Relaxed structures: CoAl

The crystal structure of CoAl was changed from P2/m to CsCl type or CuPt type. The composition was held, and the atoms and the lattice relaxed within each structure's symmetry.

CoAl (P2/m), spin-polarized, relaxed in PBE (VASP):
{"group": "P2/m", "cell": {"a": 4.092, "b": 2.783, "c": 8.541, "beta": 99.49}, "sites": [["Al", "1c", 0, 0, 0.5], ["Al", "1e", 0.5, 0.5, 0], ["Al", "2n", 0.1029, 0.5, 0.237], ["Co", "1a", 0, 0, 0], ["Co", "1h", 0.5, 0.5, 0.5], ["Co", "2m", 0.3949, 0, 0.7535]]}

CoAl (R-3m), spin-polarized, relaxed in PBE (VASP):
{"group": "R-3m", "cell": {"a": 2.714, "c": 11.627}, "sites": [["Al", "3a", 0, 0, 0], ["Co", "3b", 0, 0, 0.5]]}
